Crystal record: SrMgF4 (R-3m)

This crystal was derived from SrCaF4 (R-3m; itself made from SrF2 by substitution) by replacing Ca by Mg.

Method
Quantum ESPRESSO relaxed the cell in PBEsol, with GBRV 1.5 ultrasoft PBEsol pseudopotentials, cutoffs of 45 Ry for the orbitals and 360 Ry for the density, and Gaussian smearing of 0.02 eV. That geometry also served for G0W0@PBEsol (VASP). A copy was also relaxed with the machine-learned potential PET-MAD-S 1.6.

Computing times, on virtual CPUs of a shared server
Method | k-points | One run
PBEsol (Quantum ESPRESSO) | 7×7×7 | not given
GLLB-SC (GPAW) | 7×7×7 | 64 s on 2 CPUs
HSE06@PBE (GPAW) | 4×4×4 | 3.5 min on 2 CPUs
G0W0@PBEsol (VASP) | 3×3×3 | not given
PET-MAD-S 1.6 | n/a | under 1 s on 1 CPU
One run is the wall time to compute the 6-atom cell from scratch, at fixed geometry with those k-points, plus any analysis of its bands, orbitals and charges, which differs between methods.

A machine-learned potential finds that this structure, once disturbed, distorts and gains at least 58 meV per atom. The G0W0@PBEsol k-mesh misses a band edge, which was reached by a step of 0.13 eV along the PBEsol bands.

Structure
data_SrMgF4
_symmetry_space_group_name_H-M 'R-3m'
_symmetry_Int_Tables_number 166
_cell_length_a 3.871
_cell_length_b 3.871
_cell_length_c 17.955
_cell_angle_alpha 90
_cell_angle_beta 90
_cell_angle_gamma 120
loop_
_atom_site_label
_atom_site_fract_x
_atom_site_fract_y
_atom_site_fract_z
F1 0 0 0.1357
F2 0 0 0.3867
Mg1 0 0 0.5
Sr1 0 0 0

Properties
Band gap (eV): PBEsol gives 5.83, G0W0@PBEsol gives 9.43
Formation energy (eV/atom): PBEsol gives −3.609, PET-MAD-S 1.6 gives −3.902
Volume per atom (Å³): PBEsol gives 12.95, PET-MAD-S 1.6 gives 13.01
Harmonic-mean electron mass (m_e): PBEsol gives 0.496

In PBEsol the gap is indirect; the valence edge is mainly F p.

Stability
At 0 K, PBEsol finds it unstable, with imaginary vibration at the zone centre (down to 106i cm⁻¹).